Orthorhombic BaLaNS from first principles

This crystal was modelled from BaLaNO (Pca21) by replacing O by S.

How was it computed?
HSE06: hybrid DFT (VASP), gave the structure
G0W0@PBEsol: many-body GW (VASP), at the HSE06 geometry

Computing times, on virtual CPUs of a shared Intel Xeon server
Method | k-points | One run
HSE06 (VASP) | 2×2×2 | 10 min on 16 CPUs
r2SCAN (VASP) | 3×3×4 | 3.7 min on 12 CPUs
r2SCAN+D4 (VASP) | 3×3×4 | 10 min on 4 CPUs
CAM-B3LYP (VASP) | 2×2×2 | 6.6 min on 16 CPUs
G0W0@PBEsol (VASP) | 2×2×2 | 29 min on 16 CPUs
One run is the wall time to compute the 16-atom cell from scratch, at fixed geometry with those k-points, plus any analysis of its bands, orbitals and charges, which differs between methods. Semilocal runs correct the energies, forces and stresses of HSE06 (VASP) for a coarse k-mesh, and a single run's time leaves them out.

The cell's proportions changed by 43% as it relaxed. The G0W0@PBEsol gap is rough, as its basis and k-mesh aren't fully converged. The formation energy's elemental references include the S8 molecule. The HSE06 k-mesh is coarse, which can put its gap about 0.1 eV off.

Where are the atoms?
The crystal is orthorhombic (Pca21). Its primitive cell in extended XYZ format, in Å:
16
Lattice="6.6319 0 0 0 10.7256 0 0 0 6.3451" pbc="T T T"
N 0.644 6.343 3.882
N 5.988 4.383 0.71
N 2.672 6.343 0.71
N 3.96 4.383 3.882
S 0.09 1.539 3.468
S 6.541 9.186 0.295
S 3.225 1.539 0.295
S 3.406 9.186 3.468
Ba 0.011 1.676 0.265
Ba 6.621 9.049 3.438
Ba 3.305 1.676 3.438
Ba 3.327 9.049 0.265
La 0.491 6.342 6.276
La 6.141 4.383 3.104
La 2.825 6.342 3.104
La 3.807 4.383 6.276

What is known of its stability?
At 0 K, the machine-learned potential MACE-MPA-0 finds no imaginary vibration in a supercell of 64 atoms.

What does the calculation predict?
Band gap (eV): HSE06 gives 2.22, G0W0@PBEsol gives 1.80
Formation energy (eV/atom): HSE06 gives −1.765
Volume per atom (Å³): HSE06 gives 28.21

In HSE06 the gap is direct; the valence edge is mainly N p. CAM-B3LYP typically makes a semiconductor's gap 2.5 eV too wide. The hybrid CAM-B3LYP in the program VASP disagrees on the band gap, giving 5.13 eV. LDA in the program VASP disagrees on the band gap, giving 1.11 eV.